Trigonal MgHg2BeS4 from first principles

This crystal was built from MgCd2ZnS4 (P3m1; itself made from ZnS by substitution) by rearranging the Mg and Cd atoms into a pattern of space group P3m1, then replacing Cd by Hg, then replacing Zn by Be.

Method
Structure relaxed by PBEsol in the program VASP. Also run on that structure: the hybrid HSE06@PBE (GPAW). Relaxed separately: the machine-learned potential MACE-MPA-0+D3(BJ).

Computing times, on virtual CPUs of a shared server
Method | k-points | One run
PBEsol (VASP) | 7×7×1 | not given
GLLB-SC (GPAW) | 7×7×1 | 2.3 min on 2 CPUs
HSE06@PBE (GPAW) | 4×4×1 | 3.1 min on 4 CPUs
MACE-MPA-0+D3(BJ) | n/a | under 1 s on 1 CPU
One run is the wall time to compute the 16-atom cell from scratch, at fixed geometry with those k-points, plus any analysis of its bands, orbitals and charges, which differs between methods.

Spin-orbit coupling is left out of the properties listed below, though the crystal holds Hg. The formation energy's elemental references include the S8 molecule.

Structure
The crystal is trigonal (P3m1). Its primitive cell in fractional coordinates:
a, b, c = 3.917, 3.917, 26.261 Å; α, β, γ = 90°, 90°, 120°
Hg 0 0 0.3727
Hg 0 0 0.8835
Hg 0.3333 0.6667 0.7467
Hg 0.3333 0.6667 0.5096
S 0 0 0.467
S 0 0 0.9782
S 0.6667 0.3333 0.2055
S 0.6667 0.3333 0.7048
S 0.3333 0.6667 0.3302
S 0.3333 0.6667 0.8411
S 0.3333 0.6667 0.1039
S 0.3333 0.6667 0.6047
Be 0.6667 0.3333 0.1271
Be 0.6667 0.3333 0.6259
Mg 0.3333 0.6667 0.2381
Mg 0.3333 0.6667 0.0111

Properties
Band gap (eV): PBEsol gives 0.20, HSE06@PBE gives 1.19
Formation energy (eV/atom): PBEsol gives −0.603, MACE-MPA-0+D3(BJ) gives −0.650
Volume per atom (Å³): PBEsol gives 21.81, MACE-MPA-0+D3(BJ) gives 21.96
Bulk modulus (GPa): MACE-MPA-0+D3(BJ) gives 61

The PBEsol gap is so narrow that the bands may be crossed or inverted.

Stability
At 0 K, MACE-MPA-0+D3(BJ) finds a vibration that is very soft or unstable.